Relaxed structures: Ba2Au4AgSi3

One point defect at a time was put into Ba2Au4AgSi3: Ba vacancy; Ag-on-Au antisite (site 2 of 3). The perfect cell has 30 atoms. Its lattice was held, and the atoms relaxed.

Ba2Au4AgSi3 (P-4m2), relaxed in r2SCAN:
{"group": "P-4m2", "cell": {"a": 4.594, "c": 10.408}, "sites": [["Ag", "1a", 0, 0, 0], ["Au", "1c", 0.5, 0.5, 0.5], ["Au", "1d", 0, 0, 0.5], ["Au", "2g", 0, 0.5, 0.862], ["Ba", "2g", 0, 0.5, 0.2487], ["Si", "1b", 0.5, 0.5, 0], ["Si", "2g", 0, 0.5, 0.6204]]}

Ba2Au4AgSi3 (P-4m2), relaxed in PBEsol:
{"group": "P-4m2", "cell": {"a": 4.541, "c": 10.313}, "sites": [["Ag", "1a", 0, 0, 0], ["Au", "1c", 0.5, 0.5, 0.5], ["Au", "1d", 0, 0, 0.5], ["Au", "2g", 0, 0.5, 0.862], ["Ba", "2g", 0, 0.5, 0.2477], ["Si", "1b", 0.5, 0.5, 0], ["Si", "2g", 0, 0.5, 0.6209]]}

A neutral Ba vacancy in Ba2Au4AgSi3 (P-4m2), 30-atom cell, relaxed in r2SCAN:
29
Lattice="-4.5938 4.5938 0 -4.5938 -9.1875 0 0 0 10.4076" pbc="T T T"
Si -2.297 -2.297 0.045
Ag -4.594 0 0.003
Ag -4.597 -8.357 0.146
Ag -4.59 -5.424 0.146
Si -6.909 -6.866 0.171
Si -6.872 -2.322 0.171
Au -6.891 -4.594 1.41
Au -2.316 -4.632 1.458
Au -2.277 0.038 1.458
Ba -4.532 -2.327 2.538
Ba -4.656 2.327 2.538
Si -6.891 -4.594 3.879
Si -6.875 -0.007 3.972
Si -2.312 0.007 3.972
Au -4.623 -4.464 5.113
Au -6.747 -2.326 5.117
Au -2.441 2.326 5.117
Au -4.565 4.464 5.113
Au -2.297 -2.297 5.302
Au -4.594 0 5.304
Si -4.594 -6.891 5.838
Si -4.524 -2.285 6.574
Si -4.664 2.285 6.574
Ba -6.891 -4.594 7.851
Ba -6.872 -0.032 7.897
Ba -2.316 0.032 7.897
Au -4.594 -6.891 8.23
Au -4.59 -2.479 9.239
Au -4.598 2.479 9.239

A neutral Ba vacancy in Ba2Au4AgSi3 (P-4m2), 30-atom cell, relaxed in PBEsol:
29
Lattice="-4.5409 4.5409 0 -4.5407 -9.0816 0 0 0 10.3133" pbc="T T T"
Ag -4.537 -8.31 0.11
Ag -4.544 -5.313 0.11
Si -2.27 -2.27 0.056
Si -6.795 -6.792 0.153
Si -6.828 -2.29 0.153
Au -2.294 -4.561 1.433
Au -6.811 -4.541 1.413
Au -2.247 0.02 1.433
Ba -4.498 -2.298 2.499
Ba -4.584 2.298 2.499
Si -6.811 -4.541 3.863
Si -6.785 0.012 3.924
Si -2.297 -0.011 3.924
Au -4.547 -4.392 5.075
Au -6.649 -2.281 5.082
Au -2.433 2.282 5.082
Au -4.535 4.393 5.075
Au -2.27 -2.27 5.245
Au -4.541 0 5.26
Si -4.541 -6.811 5.776
Si -4.466 -2.253 6.558
Si -4.616 2.253 6.558
Ba -6.811 -4.541 7.769
Ba -6.789 -0.035 7.838
Ba -2.292 0.035 7.838
Au -4.541 -6.811 8.157
Au -4.548 -2.482 9.17
Au -4.534 2.482 9.17
Ag -4.541 0 10.294

A neutral Ag-on-Au antisite (site 2 of 3) in Ba2Au4AgSi3 (P-4m2), 30-atom cell, relaxed in r2SCAN:
{"group": "C222", "cell": {"a": 6.497, "b": 19.49, "c": 10.408}, "sites": [["Ag", "2a", 0, 0, 0], ["Ag", "2d", 0, 0, 0.5], ["Ag", "4g", 0, 0.3282, 0], ["Au", "2c", 0, 0.5, 0.5], ["Au", "4h", 0, 0.1595, 0.5], ["Au", "4h", 0, 0.3324, 0.5], ["Au", "4k", 0.25, 0.25, 0.8531], ["Au", "8l", 0.2457, 0.4156, 0.1328], ["Ba", "4k", 0.25, 0.25, 0.2518], ["Ba", "8l", 0.2474, 0.0831, 0.753], ["Si", "2b", 0, 0.5, 0], ["Si", "4g", 0, 0.1687, 0], ["Si", "4k", 0.25, 0.25, 0.6146], ["Si", "8l", 0.2381, 0.4154, 0.3751]]}

A neutral Ag-on-Au antisite (site 2 of 3) in Ba2Au4AgSi3 (P-4m2), 30-atom cell, relaxed in PBEsol:
{"group": "C222", "cell": {"a": 6.422, "b": 19.265, "c": 10.313}, "sites": [["Ag", "2a", 0, 0, 0], ["Ag", "2d", 0, 0, 0.5], ["Ag", "4g", 0, 0.3274, 0], ["Au", "2c", 0, 0.5, 0.5], ["Au", "4h", 0, 0.1603, 0.5], ["Au", "4h", 0, 0.3338, 0.5], ["Au", "4k", 0.25, 0.25, 0.8517], ["Au", "8l", 0.2458, 0.4153, 0.1324], ["Ba", "4k", 0.25, 0.25, 0.2517], ["Ba", "8l", 0.2475, 0.0831, 0.7544], ["Si", "2b", 0, 0.5, 0], ["Si", "4g", 0, 0.1693, 0], ["Si", "4k", 0.25, 0.25, 0.6136], ["Si", "8l", 0.2406, 0.4162, 0.3743]]}
